Relaxed structures: Hg3S2Cl2

In Hg3S2Cl2, one S atom in 8 was replaced by As or Se. All runs used one cell of 28 atoms, in which the atoms and the lattice relaxed.

As substituting for S in Hg3S2Cl2 (I213), 1 in 8, spin-polarized, relaxed in r2SCAN:
{"group": "R3", "cell": {"a": 13.032, "c": 15.356}, "sites": [["As", "3a", 0, 0, 0.9794], ["Cl", "3a", 0, 0, 0.2332], ["Cl", "3a", 0, 0, 0.7775], ["Cl", "9b", 0.0046, 0.5126, 0.7546], ["Cl", "9b", 0.0212, 0.5215, 0.2513], ["Hg", "9b", 0.1122, 0.6818, 0.4347], ["Hg", "9b", 0.1189, 0.6792, 0.9319], ["Hg", "9b", 0.1845, 0.0715, 0.5645], ["Hg", "9b", 0.1917, 0.0671, 0.058], ["S", "3a", 0, 0, 0.4861], ["S", "9b", 0.0076, 0.4905, 0.006], ["S", "9b", 0.0089, 0.4921, 0.5069]]}

As substituting for S in Hg3S2Cl2 (I213), 1 in 8, spin-polarized, relaxed in PBE:
{"group": "R3", "cell": {"a": 13.324, "c": 15.652}, "sites": [["As", "3a", 0, 0, 0.9729], ["Cl", "3a", 0, 0, 0.2435], ["Cl", "3a", 0, 0, 0.8003], ["Cl", "9b", 0.0216, 0.5182, 0.2494], ["Cl", "9b", 0.1605, 0.8234, 0.0857], ["Hg", "9b", 0.1032, 0.6842, 0.4356], ["Hg", "9b", 0.1234, 0.6795, 0.933], ["Hg", "9b", 0.1857, 0.0756, 0.5646], ["Hg", "9b", 0.1888, 0.072, 0.0543], ["S", "3a", 0, 0, 0.4919], ["S", "9b", 0.0032, 0.4954, 0.5031], ["S", "9b", 0.0068, 0.4928, 0.0049]]}

Se substituting for S in Hg3S2Cl2 (I213), 1 in 8, relaxed in r2SCAN:
{"group": "R3", "cell": {"a": 12.829, "c": 15.698}, "sites": [["Cl", "3a", 0, 0, 0.2381], ["Cl", "3a", 0, 0, 0.7383], ["Cl", "9b", 0.0061, 0.5139, 0.7546], ["Cl", "9b", 0.0098, 0.5159, 0.2536], ["Hg", "9b", 0.1161, 0.6833, 0.4335], ["Hg", "9b", 0.1172, 0.6828, 0.9333], ["Hg", "9b", 0.1833, 0.0665, 0.5669], ["Hg", "9b", 0.1866, 0.0639, 0.0665], ["S", "3a", 0, 0, 0.4858], ["S", "9b", 0.0097, 0.4905, 0.0052], ["S", "9b", 0.0113, 0.4916, 0.5064], ["Se", "3a", 0, 0, 0.9776]]}

Se substituting for S in Hg3S2Cl2 (I213), 1 in 8, relaxed in PBE:
{"group": "R3", "cell": {"a": 13.052, "c": 15.956}, "sites": [["Cl", "3a", 0, 0, 0.2435], ["Cl", "3a", 0, 0, 0.744], ["Cl", "9b", 0.0022, 0.5059, 0.7531], ["Cl", "9b", 0.0066, 0.5086, 0.2522], ["Hg", "9b", 0.1157, 0.6827, 0.4331], ["Hg", "9b", 0.1174, 0.6823, 0.9329], ["Hg", "9b", 0.1834, 0.0651, 0.5668], ["Hg", "9b", 0.1869, 0.0618, 0.0661], ["S", "3a", 0, 0, 0.4893], ["S", "9b", 0.0076, 0.4927, 0.0043], ["S", "9b", 0.009, 0.4936, 0.5055], ["Se", "3a", 0, 0, 0.9805]]}
